Relaxed structures: Bi3SbTe6

In a sheet of Bi3SbTe6, one Te atom in 12 (site 3 of 6) was replaced by As, Se or I. All runs used one cell of 20 atoms, in which the atoms and the in-plane lattice relaxed.

As substituting for Te (site 3 of 6) in a sheet of Bi3SbTe6, 1 in 12, spin-polarized, relaxed in PBE (VASP):
20
Lattice="0 -8.6684 0 7.6209 4.3342 0 0 0 20.4911" pbc="T T F"
Te 6.363 2.167 6.44
Te 2.55 -4.377 6.485
Te 2.55 0.043 6.485
Te 6.376 -2.167 6.635
Bi 1.283 -2.167 8.153
Bi 5.089 -4.37 8.251
Bi 5.089 0.035 8.251
Bi 1.453 -6.501 8.436
Te 3.778 -2.167 10.29
Te 7.608 0.018 10.288
Te 7.608 4.316 10.288
As 3.721 -6.501 10.437
Sb 2.606 -4.458 12.159
Sb 2.606 0.123 12.159
Bi 6.311 -2.167 12.307
Bi 6.312 2.167 12.32
Te 1.34 -6.501 13.948
Te 1.317 -2.167 13.882
Te 4.936 -4.334 14.019
Te 4.936 0 14.019

Se substituting for Te (site 3 of 6) in a sheet of Bi3SbTe6, 1 in 12, relaxed in PBE (VASP):
20
Lattice="0 -8.7483 0 7.5829 4.3742 0 0 0 20.4911" pbc="T T F"
Te 2.552 -4.388 6.469
Te 2.552 0.014 6.469
Te 6.292 2.187 6.488
Te 6.311 -2.187 6.622
Bi 1.312 -6.561 8.246
Bi 1.262 -2.187 8.158
Bi 5.034 -4.424 8.327
Bi 5.034 0.05 8.327
Te 0.023 -4.373 10.281
Te 3.769 -2.187 10.306
Te 0.023 -0.001 10.281
Se 3.798 2.187 10.308
Bi 6.233 2.187 12.219
Sb 2.563 -4.409 12.267
Bi 6.307 -2.187 12.31
Sb 2.563 0.034 12.267
Te 1.325 -2.187 13.873
Te 1.345 -6.561 13.993
Te 4.974 -4.385 14.021
Te 4.974 0.011 14.021

I substituting for Te (site 3 of 6) in a sheet of Bi3SbTe6, 1 in 12, spin-polarized, relaxed in PBE (VASP):
20
Lattice="0 -8.9868 0 7.6795 4.4934 0 0 0 20.4911" pbc="T T F"
Te 2.539 -4.479 6.507
Te 6.354 -2.247 6.475
Te 2.539 -0.014 6.507
Te 6.37 2.247 6.549
Bi 1.22 -6.74 8.099
Bi 5.143 -4.429 8.212
Bi 1.263 -2.247 8.207
Bi 5.143 -0.065 8.212
I 3.819 -6.74 10.286
Te 0.011 -4.494 10.271
Te 3.822 -2.247 10.301
Te 0.011 0.001 10.271
Bi 6.395 -2.247 12.215
Bi 6.489 2.247 12.338
Sb 2.555 -4.452 12.44
Sb 2.555 -0.041 12.44
Te 1.359 -6.74 13.955
Te 5.083 -4.485 13.975
Te 1.363 -2.247 14.016
Te 5.083 -0.008 13.975
